Tetragonal BaGa3Mg from first principles

This crystal was derived from BaGa3Al (I4mm) by replacing Al by Mg.

Method
Structure relaxed by r2SCAN in a DFT program. Relaxed separately: the hybrid HSE06, PBEsol and the machine-learned potential PET-OMAD-S.

Computing times, on virtual CPUs of a shared Intel Xeon server
Method | k-points | One run
r2SCAN | 8×8×8 | 3.7 min on 1 CPU
PBEsol | 8×8×8 | 1.9 min on 1 CPU
HISS | 7×7×7 | 2.2 min on 4 CPUs
HSE06 | 7×7×7 | 2.4 min on 4 CPUs
PET-OMAD-S | n/a | under 1 s on 1 CPU
One run is the wall time to compute the 5-atom cell from scratch, at fixed geometry with those k-points, plus any analysis of its bands, orbitals and charges, which differs between methods.

HSE06 tends to make a metal's bands too wide and its moments too large, so a GGA is often nearer to measurement. The density of states is a broadened average over interpolated bands, and can be 20% or more from the value at the Fermi level itself.

Properties
Property | Method and value
Formation energy (eV/atom) | r2SCAN gives −0.382, HSE06 gives −0.366, PBEsol gives −0.362, PET-OMAD-S gives −0.344
Volume per atom (Å³) | r2SCAN gives 24.09, HSE06 gives 24.25, PBEsol gives 23.39, PET-OMAD-S gives 23.37
Bulk modulus (GPa) | PET-OMAD-S gives 41
Density of states at E_F (states/eV per atom) | r2SCAN gives 0.42, HSE06 gives 0.34, PBEsol gives 0.44
Highest phonon at Γ (cm⁻¹) | r2SCAN gives 249, PBEsol gives 258, PET-OMAD-S gives 250

It has no band gap in r2SCAN, and the states at the Fermi level are mainly Ga p. It has none in HISS or HSE06 either.

Stability
At 0 K, r2SCAN finds no imaginary vibration at the zone centre, though PET-OMAD-S finds a vibration that is very soft or unstable.

Structure
{"space_group": "I4mm (No. 107)", "abc_angstrom": [4.578, 4.578, 11.497], "angles": [90, 90, 90], "sites": [["Mg", "2a", 0, 0, 0.378], ["Ga", "2a", 0, 0, 0.6217], ["Ga", "4b", 0, 0.5, 0.2447], ["Ba", "2a", 0, 0, 0.0002]]}